Relaxed structures: MgZnSe2

A uniaxial stress strained MgZnSe2 along [11-20]. Positive strain is tensile. Indices refer to the conventional cell of the ordered crystal (R3m). On the cubic axes of the simpler crystal in which Mg and Zn aren't told apart, [11-20] is of the type <110>. The atoms and the rest of the lattice relaxed, so that the only stress is the imposed one.

MgZnSe2 (R3m), +0.5% uniaxial strain along [11-20], relaxed in PBEsol:
{"group": "Cm", "cell": {"a": 7.055, "b": 4.102, "c": 7.097, "beta": 109.17}, "sites": [["Mg", "2a", 0.0007, 0.5, 0.5006], ["Se", "2a", 0.1211, 0, 0.364], ["Se", "2a", 0.1281, 0.5, 0.8853], ["Zn", "2a", 0.0002, 0, 0.0002]]}

MgZnSe2 (R3m), +1% uniaxial strain along [11-20], relaxed in PBEsol:
{"group": "Cm", "cell": {"a": 7.039, "b": 4.123, "c": 7.081, "beta": 108.99}, "sites": [["Mg", "2a", 0.0011, 0.5, 0.5003], ["Se", "2a", 0.1209, 0, 0.3642], ["Se", "2a", 0.1278, 0.5, 0.8854], ["Zn", "2a", 0.0002, 0, 0]]}

MgZnSe2 (R3m), +1.5% uniaxial strain along [11-20], relaxed in PBEsol:
{"group": "Cm", "cell": {"a": 7.024, "b": 4.143, "c": 7.065, "beta": 108.8}, "sites": [["Mg", "2a", 0.0015, 0.5, 0.5001], ["Se", "2a", 0.1208, 0, 0.3645], ["Se", "2a", 0.1275, 0.5, 0.8856], ["Zn", "2a", 0.0002, 0, 0.9998]]}

MgZnSe2 (R3m), +1.5% uniaxial strain along [11-20], other dimensions held, relaxed in PBEsol:
{"group": "Cm", "cell": {"a": 7.07, "b": 4.143, "c": 7.112, "beta": 109.35}, "sites": [["Mg", "2a", 0.0017, 0.5, 0.4999], ["Se", "2a", 0.1211, 0, 0.3645], ["Se", "2a", 0.1272, 0.5, 0.8856], ["Zn", "2a", 0.5, 0.5, 0]]}
